Relaxed structures: ThBiSe

In ThBiSe, one Th atom in 8 was replaced by Y, Zr or Lu. All runs used one cell of 24 atoms, in which the atoms and the lattice relaxed.

ThBiSe (P4/nmm), relaxed in r2SCAN:
{"group": "P4/nmm", "origin": 2, "cell": {"a": 4.376, "c": 8.873}, "sites": [["Bi", "2a", 0.25, 0.75, 0], ["Se", "2c", 0.25, 0.25, 0.6327], ["Th", "2c", 0.25, 0.25, 0.2949]]}

ThBiSe (P4/nmm), relaxed in PBEsol:
{"group": "P4/nmm", "origin": 2, "cell": {"a": 4.313, "c": 8.746}, "sites": [["Bi", "2a", 0.25, 0.75, 0], ["Se", "2c", 0.25, 0.25, 0.6384], ["Th", "2c", 0.25, 0.25, 0.3001]]}

Y substituting for Th in ThBiSe (P4/nmm), 1 in 8, relaxed in r2SCAN:
{"group": "I4mm", "cell": {"a": 8.733, "c": 17.723}, "sites": [["Bi", "8d", 0, 0.2495, 0.5012], ["Bi", "8d", 0, 0.2502, 0.9998], ["Se", "2a", 0, 0, 0.3167], ["Se", "2a", 0, 0, 0.8135], ["Se", "4b", 0, 0.5, 0.3165], ["Se", "8c", 0.2499, 0.2499, 0.6837], ["Th", "2a", 0, 0, 0.1482], ["Th", "4b", 0, 0.5, 0.1476], ["Th", "8c", 0.2499, 0.2499, 0.3518], ["Y", "2a", 0, 0, 0.6475]]}

Y substituting for Th in ThBiSe (P4/nmm), 1 in 8, relaxed in PBEsol:
{"group": "I4mm", "cell": {"a": 8.626, "c": 17.434}, "sites": [["Bi", "8d", 0, 0.2496, 0.501], ["Bi", "8d", 0, 0.25, 0.9999], ["Se", "2a", 0, 0, 0.319], ["Se", "2a", 0, 0, 0.8153], ["Se", "4b", 0, 0.5, 0.3189], ["Se", "8c", 0.2496, 0.2496, 0.6815], ["Th", "2a", 0, 0, 0.1499], ["Th", "4b", 0, 0.5, 0.1493], ["Th", "8c", 0.25, 0.25, 0.8503], ["Y", "2a", 0, 0, 0.6486]]}

Zr substituting for Th in ThBiSe (P4/nmm), 1 in 8, relaxed in r2SCAN (doubtful: the result may have an error that comes from the set-up or the analysis):
24
Lattice="8.7404 0 0 0 -8.8191 -0.0196 -4.3702 -4.4294 -8.8107" pbc="T T T"
Bi -2.239 -11.056 -8.757
Bi 2.211 -11.056 -8.757
Bi 4.356 -8.805 -8.79
Bi 4.356 -4.498 -8.764
Bi -0.014 -13.181 -8.744
Th -2.173 -8.832 -6.238
Th 2.145 -8.832 -6.238
Th -2.186 -4.491 -6.154
Th 2.157 -4.491 -6.154
Se -0.014 -11.062 -5.582
Se -0.014 -6.685 -5.606
Se 4.356 -6.655 -5.607
Se 4.356 -11.028 -5.356
Se 2.099 -8.795 -3.241
Se 6.613 -8.795 -3.241
Se 2.072 -4.557 -3.228
Se 6.64 -4.557 -3.228
Th -0.014 -6.663 -2.583
Th 4.356 -6.709 -2.621
Th -0.014 -2.276 -2.594
Zr 4.356 -1.378 -2.604
Bi 4.356 -4.464 -0.093
Bi 2.257 -2.212 -0.119
Bi 6.455 -2.212 -0.119

Zr substituting for Th in ThBiSe (P4/nmm), 1 in 8, relaxed in PBEsol (doubtful: the result may have an error that comes from the set-up or the analysis):
24
Lattice="8.5985 0 0 0 -8.6778 -0.0246 -4.2992 -4.3637 -8.6767" pbc="T T T"
Bi 4.285 -8.669 -8.678
Bi -0.014 -12.98 -8.632
Bi -2.203 -10.876 -8.645
Bi 2.175 -10.876 -8.645
Bi 4.285 -4.415 -8.642
Th -2.15 -8.703 -6.099
Th 2.122 -8.703 -6.099
Th -2.157 -4.407 -6.032
Th 2.129 -4.407 -6.032
Se -0.014 -10.886 -5.563
Se -0.014 -6.564 -5.559
Se 4.285 -6.557 -5.565
Se 4.285 -10.875 -5.328
Se 2.108 -8.679 -3.143
Se 6.462 -8.679 -3.143
Se 2.092 -4.432 -3.133
Se 6.478 -4.432 -3.133
Th -0.014 -6.563 -2.596
Th 4.285 -6.574 -2.613
Th -0.014 -2.21 -2.604
Zr 4.285 -1.549 -2.551
Bi 4.285 -4.371 -0.107
Bi 2.206 -2.167 -0.098
Bi 6.365 -2.167 -0.098

Lu substituting for Th in ThBiSe (P4/nmm), 1 in 8, relaxed in r2SCAN:
{"group": "I4mm", "cell": {"a": 8.728, "c": 17.684}, "sites": [["Bi", "8d", 0, 0.2491, 0.5021], ["Bi", "8d", 0, 0.2501, 0.9996], ["Lu", "2a", 0, 0, 0.6475], ["Se", "2a", 0, 0, 0.3166], ["Se", "2a", 0, 0, 0.8109], ["Se", "4b", 0, 0.5, 0.3169], ["Se", "8c", 0.2476, 0.2476, 0.6834], ["Th", "2a", 0, 0, 0.1478], ["Th", "4b", 0, 0.5, 0.1479], ["Th", "8c", 0.2491, 0.2491, 0.3518]]}

Lu substituting for Th in ThBiSe (P4/nmm), 1 in 8, relaxed in PBEsol:
{"group": "I4mm", "cell": {"a": 8.621, "c": 17.394}, "sites": [["Bi", "8d", 0, 0.2493, 0.5018], ["Bi", "8d", 0, 0.2501, 0.9998], ["Lu", "2a", 0, 0, 0.6485], ["Se", "2a", 0, 0, 0.319], ["Se", "2a", 0, 0, 0.8128], ["Se", "4b", 0, 0.5, 0.3193], ["Se", "8c", 0.2475, 0.2475, 0.6813], ["Th", "2a", 0, 0, 0.1496], ["Th", "4b", 0, 0.5, 0.1495], ["Th", "8c", 0.2494, 0.2494, 0.3503]]}
